Computed properties of NaRbTe (F-43m)

NaRbTe was modelled from CsRbTe (F-43m) by replacing Cs by Na.

How was it computed?
HSE06: hybrid DFT (VASP), gave the structure
r2SCAN: meta-GGA DFT (VASP), relaxed for itself
PET-OMAD-S: machine-learned potential, relaxed for itself

Computing times, on virtual CPUs of a shared Intel Xeon server
Method | k-points | One run
HSE06 (VASP) | 5×5×5 | 6.9 min on 2 CPUs
r2SCAN (VASP) | 5×5×5 | 51 s on 1 CPU
r2SCAN+rVV10 (VASP) | 5×5×5 | 1.9 min on 1 CPU
LMBJ (VASP) | 5×5×5 | 51 s on 1 CPU
RS-DDH (VASP) | 3×3×3 | 48 s on 1 CPU
PET-OMAD-S | n/a | under 1 s on 1 CPU
One run is the wall time to compute the 3-atom cell from scratch, at fixed geometry with those k-points, plus any analysis of its bands, orbitals and charges, which differs between methods. One run of RS-DDH (VASP) leaves out the run for its permittivity.

A machine-learned potential finds that this structure, once disturbed, distorts and gains at least 24 meV per atom. Spin-orbit coupling is left out of the properties listed below, though the crystal holds Te.

Where are the atoms?
{"space_group": "F-43m (No. 216)", "abc_angstrom": [8.033, 8.033, 8.033], "angles": [90, 90, 90], "sites": [["Rb", "4b", 0, 0, 0.5], ["Te", "4c", 0.25, 0.25, 0.25], ["Na", "4a", 0, 0, 0]]}

What does the calculation predict?
Property | Method and value
Band gap (eV) | HSE06 gives 2.65, r2SCAN gives 2.37
Formation energy (eV/atom) | HSE06 gives −0.997, r2SCAN gives −1.075, PET-OMAD-S gives −0.871
Volume per atom (Å³) | HSE06 gives 43.20, r2SCAN gives 43.19, PET-OMAD-S gives 41.85
Bulk modulus (GPa) | PET-OMAD-S gives 15
Harmonic-mean electron mass (m_e) | r2SCAN gives 0.285
Shear modulus (GPa) | PET-OMAD-S gives 2

In HSE06 the gap is nearly direct; the conduction edge is mainly Te s and Na s. LMBJ in the program VASP disagrees on the band gap, giving 3.77 eV. The hybrid RS-DDH in the program VASP disagrees on the band gap, giving 3.33 eV.

What is known of its stability?
At 0 K, PBEsol in the program VASP finds no imaginary vibration at the zone centre, though local-orbital WC in the program SIESTA finds almost no stiffness against one strain.